Computed properties of Cd2Hg2SiGeSe8 (C2)

Cd2Hg2SiGeSe8 was derived from CdHgGeSe4 (I-4) by replacing 50% of the Ge by Si in an ordered pattern.

How was it computed?
The geometry is from HSE06 (our DFT code, 420 eV cutoff) under symmetry constraints. Values from r2SCAN (our DFT code) and the machine-learned potential MACE-MPA-0 follow a separate relaxation.

Computing times, on virtual CPUs of a shared AMD EPYC server
Method | k-points | One run
HSE06 (our DFT code) | 4×4×4 | 2.2 min on 8 CPUs
HSE06 (VASP) | 3×3×3 | not given
r2SCAN (our DFT code) | 4×4×4 | 1.9 min on 2 CPUs
LAK (VASP) | 4×4×4 | not given
MGGAC (VASP) | 4×4×4 | not given
DD-RSH-CAM (our DFT code) | 3×3×2 | 2.1 min on 2 CPUs
MACE-MPA-0 | n/a | under 1 s on 1 CPU
One run is the wall time to compute the 14-atom cell from scratch, at fixed geometry with those k-points, plus any analysis of its bands, orbitals and charges, which differs between methods. One run of DD-RSH-CAM (our DFT code) leaves out the run for its permittivity. Semilocal runs correct the energies, forces and stresses of HSE06 (VASP) for a coarse k-mesh, and a single run's time leaves them out.

Spin-orbit coupling is left out of the properties listed below, though the crystal holds Hg.

Where are the atoms?
The crystal is monoclinic (C2). Its primitive cell in extended XYZ format, in Å:
14
Lattice="2.8637 2.8643 -5.7675 2.8637 2.8643 5.7675 5.7273 -5.7285 0" pbc="T T T"
Si 8.591 0 -2.879
Ge 5.727 2.864 2.88
Se 4.266 1.737 1.388
Se 7.17 -1.105 -4.299
Se 1.749 1.474 -1.397
Se 7.474 1.41 -1.459
Se 7.148 -1.759 1.469
Se 4.325 1.127 -4.379
Se 9.708 -1.41 -1.459
Se 3.979 -1.474 -1.397
Cd 2.864 0 2.861
Cd 5.727 -2.864 -2.862
Hg 5.721 -5.709 0
Hg 5.734 -0.019 0

What does the calculation predict?
Property | HSE06 | r2SCAN | MACE-MPA-0
Band gap (eV) | 1.81 | 1.33 | n/a
Formation energy (eV/atom) | −0.483 | −0.472 | −0.393
Volume per atom (Å³) | 27.03 | 26.82 | 28.10
Bulk modulus (GPa) | n/a | n/a | 29

In HSE06 the gap is nearly direct in this ordered cell; the conduction edge is mainly Se p and Se s. Local-orbital WC in the program SIESTA disagrees on the band gap, giving 0.72 eV. LDA in the program GPAW disagrees on the band gap, giving 0.78 eV.

What is known of its stability?
At 0 K, PBEsol in our DFT code finds no imaginary vibration at the zone centre.